Computed properties of Nb3Mo3Pt2 (R32)

This crystal was built from Mo3Al (Pm-3n) by replacing Al by Pt, then replacing 50% of the Mo by Nb in an ordered pattern.

We optimised the atoms and lattice with plane-wave r2SCAN in VASP, keeping the symmetry. We then ran GAM (VASP) on the result. For comparison we relaxed it with PBEsol (GPAW) and the machine-learned potential SevenNet-0.

Computing times, on virtual CPUs of a shared Intel Xeon server
Method | k-points | One run
r2SCAN (VASP) | 7×7×7 | not given
r2SCAN (GPAW) | 7×7×7 | 2.2 min on 6 CPUs
PBEsol (GPAW) | 7×7×7 | 2.9 min on 2 CPUs
GAM (VASP) | 7×7×7 | not given
SevenNet-0 | n/a | under 1 s on 1 CPU
One run is the wall time to compute the 8-atom cell from scratch, at fixed geometry with those k-points, plus any analysis of its bands, orbitals and charges, which differs between methods.

GAM is a nonseparable gradient functional of the Minnesota family, made for molecules, including those with transition metals. The density of states is a broadened average over interpolated bands, and can be 20% or more from the value at the Fermi level itself.

Method | Formation energy (eV/atom) | Volume per atom (Å³) | Bulk modulus (GPa) | Density of states within 0.4 eV of E_F (states/eV per atom)
r2SCAN | −0.307 | 16.40 | n/a | 1.05
PBEsol | −0.283 | 16.04 | n/a | 1.12
SevenNet-0 | −0.384 | 16.70 | 231 | n/a
GAM | n/a | n/a | n/a | 1.15

It has no band gap in r2SCAN, and the states at the Fermi level are mainly Mo d and Nb d.

At 0 K, SevenNet-0 finds no imaginary vibration in a supercell of 64 atoms. Its r2SCAN energy of mixing from Mo3Pt and Nb3Pt in the Pm-3n structure is −19 meV/atom.

The crystal is trigonal (R32). Its primitive cell in POSCAR format:
Nb3Mo3Pt2
1.0
5.0818 -0.0116 -0.0116
-0.0116 5.0818 0.0116
-0.0116 0.0116 5.0818
Pt Nb Mo
2 3 3
Direct
0.011 0.989 0.989
0.489 0.511 0.511
0.25 0.0082 0.4918
0.5082 0.75 0.0082
0.9918 0.4918 0.75
0.75 0.0098 0.4902
0.5098 0.25 0.0098
0.9902 0.4902 0.25